Relaxed structures: LiCrGe2O6

Films of LiCrGe2O6 with (001) faces were cut to different thicknesses. Each has the bulk's composition, and bare surfaces. The in-plane lattice was held at the bulk's, and all atoms relaxed.

The (001) surface of LiCrGe2O6 (C2/c), 5.1 Å film, spin-polarized, relaxed in HSE06:
20
Lattice="6.6464 0.0602 0 -1.1259 6.5507 0 0 0 17.3853" pbc="T T F"
O 4.364 1.428 6.378
O 5.978 3.808 6.982
O 3.038 4.072 6.968
Li 3.426 6.249 6.998
Ge 4.443 2.96 7.056
Cr 1.129 3.785 7.419
O 1.627 1.829 7.553
O 1.069 5.635 8.005
Ge 0.996 0.332 8.238
O 4.87 6.581 8.432
O 4.244 2.639 8.954
Ge 2.598 2.277 9.148
O 1.398 3.525 9.38
O 1.966 0.78 9.832
Cr 1.338 5.375 9.966
Ge 4.671 6.26 10.329
Li 5.688 2.971 10.388
O -0.571 5.088 10.417
O 3.136 5.413 10.404
O 5.876 1.242 11.007

The (001) surface of LiCrGe2O6 (C2/c), 5.1 Å film, spin-polarized, relaxed in PBEsol:
20
Lattice="6.6245 -0.0001 0 -1.1813 6.5183 0 0 0 17.3853" pbc="T T F"
O 4.317 1.363 6.358
O -0.68 3.769 6.936
Ge 4.394 2.903 7.04
O 2.985 4.038 6.981
Li 3.289 6.145 7.016
Cr 1.08 3.738 7.434
O 1.608 1.815 7.537
O 1.051 5.588 7.995
Ge 0.971 0.296 8.225
O 4.747 6.471 8.429
O 4.254 2.607 8.956
Ge 2.587 2.264 9.16
O 1.326 3.491 9.391
O 1.95 0.745 9.848
Cr 1.297 5.34 9.951
Ge 4.608 6.176 10.345
Li 5.713 2.934 10.369
O -0.608 5.041 10.404
O 3.057 5.31 10.449
O 5.866 1.197 11.028

The (001) surface of LiCrGe2O6 (C2/c), 5.1 Å film, spin-polarized, relaxed in r2SCAN:
20
Lattice="6.6341 0.0597 0 -1.1241 6.5385 0 0 0 17.3853" pbc="T T F"
O 4.368 1.423 6.378
O 5.965 3.826 6.985
O 3.038 4.08 6.964
Li 3.397 6.214 7.005
Ge 4.438 2.957 7.057
Cr 1.134 3.779 7.421
O 1.638 1.829 7.542
O 1.093 5.636 7.996
Ge 0.989 0.332 8.222
O 4.851 6.562 8.426
O 4.246 2.641 8.96
Ge 2.598 2.272 9.163
O 1.37 3.507 9.389
O 1.949 0.776 9.843
Cr 1.328 5.365 9.964
Ge 4.658 6.245 10.328
Li 5.7 2.988 10.38
O -0.576 5.063 10.421
O 3.131 5.377 10.4
O 5.853 1.241 11.007
